Relaxed structures: YSi2

Biaxial strain was applied to YSi2 in the (001) plane. Positive strain is tensile. The atoms and the rest of the lattice relaxed, so that the only stress is the imposed one.

YSi2 (I41/amd), relaxed in LDA (GPAW):
{"group": "I4_1/amd", "origin": 2, "cell": {"a": 3.883, "c": 14.542}, "sites": [["Si", "8e", 0, 0.25, 0.7935], ["Y", "4b", 0, 0.25, 0.375]]}

YSi2 (I41/amd), relaxed in r2SCAN-L (VASP):
{"group": "I4_1/amd", "origin": 2, "cell": {"a": 3.952, "c": 14.643}, "sites": [["Si", "8e", 0, 0.25, 0.793], ["Y", "4b", 0, 0.25, 0.375]]}

YSi2 (I41/amd), +1.2% biaxial strain in the (001) plane, relaxed in r2SCAN (our DFT code):
{"group": "I4_1/amd", "origin": 2, "cell": {"a": 4.025, "c": 14.289}, "sites": [["Si", "8e", 0, 0.25, 0.792], ["Y", "4b", 0, 0.25, 0.375]]}

YSi2 (I41/amd), +1.2% biaxial strain in the (001) plane, relaxed in PBEsol (VASP):
{"group": "I4_1/amd", "origin": 2, "cell": {"a": 3.962, "c": 14.411}, "sites": [["Si", "8e", 0, 0.25, 0.7928], ["Y", "4b", 0, 0.25, 0.375]]}

YSi2 (I41/amd), +1.2% biaxial strain in the (001) plane, relaxed in r2SCAN+D3(BJ) (our DFT code):
{"group": "I4_1/amd", "origin": 2, "cell": {"a": 4.003, "c": 14.196}, "sites": [["Si", "8e", 0, 0.25, 0.792], ["Y", "4b", 0, 0.25, 0.375]]}

YSi2 (I41/amd), +1.2% biaxial strain in the (001) plane, relaxed in r2SCAN-L (VASP):
{"group": "I4_1/amd", "origin": 2, "cell": {"a": 4.0, "c": 14.376}, "sites": [["Si", "8e", 0, 0.25, 0.7923], ["Y", "4b", 0, 0.25, 0.375]]}

YSi2 (I41/amd), +1.2% biaxial strain in the (001) plane, relaxed in HSE06 (our DFT code):
{"group": "I4_1/amd", "origin": 2, "cell": {"a": 3.957, "c": 14.683}, "sites": [["Si", "8e", 0, 0.25, 0.7928], ["Y", "4b", 0, 0.25, 0.375]]}

YSi2 (I41/amd), +2.4% biaxial strain in the (001) plane, relaxed in r2SCAN (our DFT code):
{"group": "I4_1/amd", "origin": 2, "cell": {"a": 4.072, "c": 13.936}, "sites": [["Si", "8e", 0, 0.25, 0.791], ["Y", "4b", 0, 0.25, 0.375]]}

YSi2 (I41/amd), +2.4% biaxial strain in the (001) plane, relaxed in PBEsol (VASP):
{"group": "I4_1/amd", "origin": 2, "cell": {"a": 4.009, "c": 14.152}, "sites": [["Si", "8e", 0, 0.25, 0.792], ["Y", "4b", 0, 0.25, 0.375]]}

YSi2 (I41/amd), +2.4% biaxial strain in the (001) plane, relaxed in r2SCAN+D3(BJ) (our DFT code):
{"group": "I4_1/amd", "origin": 2, "cell": {"a": 4.05, "c": 13.865}, "sites": [["Si", "8e", 0, 0.25, 0.791], ["Y", "4b", 0, 0.25, 0.375]]}

YSi2 (I41/amd), +2.4% biaxial strain in the (001) plane, relaxed in r2SCAN-L (VASP):
{"group": "I4_1/amd", "origin": 2, "cell": {"a": 4.047, "c": 14.034}, "sites": [["Si", "8e", 0, 0.25, 0.7914], ["Y", "4b", 0, 0.25, 0.375]]}

YSi2 (I41/amd), +2.4% biaxial strain in the (001) plane, relaxed in HSE06 (our DFT code):
{"group": "I4_1/amd", "origin": 2, "cell": {"a": 4.004, "c": 14.459}, "sites": [["Si", "8e", 0, 0.25, 0.7924], ["Y", "4b", 0, 0.25, 0.375]]}

YSi2 (I41/amd), +3.6% biaxial strain in the (001) plane, relaxed in r2SCAN (our DFT code):
{"group": "I4_1/amd", "origin": 2, "cell": {"a": 4.12, "c": 13.661}, "sites": [["Si", "8e", 0, 0.25, 0.7902], ["Y", "4b", 0, 0.25, 0.375]]}

YSi2 (I41/amd), +3.6% biaxial strain in the (001) plane, relaxed in PBEsol (VASP):
{"group": "I4_1/amd", "origin": 2, "cell": {"a": 4.056, "c": 13.863}, "sites": [["Si", "8e", 0, 0.25, 0.791], ["Y", "4b", 0, 0.25, 0.375]]}

YSi2 (I41/amd), +3.6% biaxial strain in the (001) plane, relaxed in LDA (GPAW):
{"group": "I4_1/amd", "origin": 2, "cell": {"a": 4.022, "c": 13.765}, "sites": [["Si", "8e", 0, 0.25, 0.7911], ["Y", "4b", 0, 0.25, 0.375]]}

YSi2 (I41/amd), +3.6% biaxial strain in the (001) plane, relaxed in r2SCAN+D3(BJ) (our DFT code):
{"group": "I4_1/amd", "origin": 2, "cell": {"a": 4.098, "c": 13.59}, "sites": [["Si", "8e", 0, 0.25, 0.7902], ["Y", "4b", 0, 0.25, 0.375]]}

YSi2 (I41/amd), +3.6% biaxial strain in the (001) plane, relaxed in r2SCAN-L (VASP):
{"group": "I4_1/amd", "origin": 2, "cell": {"a": 4.094, "c": 13.713}, "sites": [["Si", "8e", 0, 0.25, 0.7904], ["Y", "4b", 0, 0.25, 0.375]]}

YSi2 (I41/amd), +3.6% biaxial strain in the (001) plane, relaxed in HSE06 (our DFT code):
{"group": "I4_1/amd", "origin": 2, "cell": {"a": 4.051, "c": 14.133}, "sites": [["Si", "8e", 0, 0.25, 0.7918], ["Y", "4b", 0, 0.25, 0.375]]}

YSi2 (I41/amd), +3.6% biaxial strain in the (001) plane, other dimensions held, relaxed in r2SCAN (our DFT code):
{"group": "I4_1/amd", "origin": 2, "cell": {"a": 4.12, "c": 14.553}, "sites": [["Si", "8e", 0, 0.25, 0.7919], ["Y", "4b", 0, 0.25, 0.375]]}

YSi2 (I41/amd), +3.6% biaxial strain in the (001) plane, other dimensions held, relaxed in PBEsol (VASP):
{"group": "I4_1/amd", "origin": 2, "cell": {"a": 4.056, "c": 14.646}, "sites": [["Si", "8e", 0, 0.25, 0.7927], ["Y", "4b", 0, 0.25, 0.375]]}

YSi2 (I41/amd), +3.6% biaxial strain in the (001) plane, other dimensions held, relaxed in r2SCAN+D3(BJ) (our DFT code):
{"group": "I4_1/amd", "origin": 2, "cell": {"a": 4.098, "c": 14.451}, "sites": [["Si", "8e", 0, 0.25, 0.7919], ["Y", "4b", 0, 0.25, 0.375]]}

YSi2 (I41/amd), +3.6% biaxial strain in the (001) plane, other dimensions held, relaxed in r2SCAN-L (VASP):
{"group": "I4_1/amd", "origin": 2, "cell": {"a": 4.094, "c": 14.643}, "sites": [["Si", "8e", 0, 0.25, 0.7923], ["Y", "4b", 0, 0.25, 0.375]]}

YSi2 (I41/amd), +3.6% biaxial strain in the (001) plane, other dimensions held, relaxed in HSE06 (our DFT code):
{"group": "I4_1/amd", "origin": 2, "cell": {"a": 4.051, "c": 14.986}, "sites": [["Si", "8e", 0, 0.25, 0.7929], ["Y", "4b", 0, 0.25, 0.375]]}
